Computed properties of AlGa3Se4Te2 (Cm)

This crystal was built from InGa3Se4Te2 (Cm; itself made from Ga2Se3 by substitution) by replacing In by Al.

VASP relaxed the cell in r2SCAN, with PBE PAW potentials (Al, Ga_d, Se, Te), a 450 eV cutoff, Gaussian smearing of 0.02 eV. That geometry also served for the hybrid HSE06 (VASP). A copy was also relaxed with PBEsol (GPAW).

Computing times, on virtual CPUs of a shared Intel Xeon server
Method | k-points | One run
r2SCAN (VASP) | 7×7×7 | not given
r2SCAN (GPAW) | 7×7×7 | 16 min on 8 CPUs
PBEsol (GPAW) | 7×7×7 | 4.8 min on 8 CPUs
HSE06 (VASP) | 4×4×4 | not given
One run is the wall time to compute the 10-atom cell from scratch, at fixed geometry with those k-points, plus any analysis of its bands, orbitals and charges, which differs between methods.

Spin-orbit coupling is left out of the properties listed below, though the crystal holds Te.

The crystal is monoclinic, Cm (No. 8), with a = 13.089 Å, b = 4.009 Å, c = 11.689 Å, β = 114.7°. Its sites are Ga 2a (0.1559, 0, 0.0784), 2a (0.1567, 0, 0.5802), 2a (0.8390, 0, 0.9308); Se 2a (0.6635, 0, 0.4547), 2a (0.9983, 0, 0.1250), 2a (0.6611, 0, 0.9525), 2a (0.9971, 0, 0.6230); Al 2a (0.8388, 0, 0.4309); Te 2a (0.3439, 0, 0.2871), 2a (0.3457, 0, 0.7874).

At 0 K, the machine-learned potential PET-OMAD-S+D3(BJ) finds no imaginary vibration in a supercell of 80 atoms.

Band gap (eV): r2SCAN gives 1.21, HSE06 gives 1.74, PBEsol gives 0.69
Formation energy (eV/atom): r2SCAN gives −0.639, PBEsol gives −0.490
Volume per atom (Å³): r2SCAN gives 27.86, PBEsol gives 26.90
Harmonic-mean electron mass (m_e): r2SCAN gives 0.195, PBEsol gives 0.134
Harmonic-mean hole mass (m_e): r2SCAN gives 0.83, PBEsol gives 0.73

In r2SCAN the gap is indirect; the valence edge is mainly Se p; the conduction edge is mainly Ga s and Se p.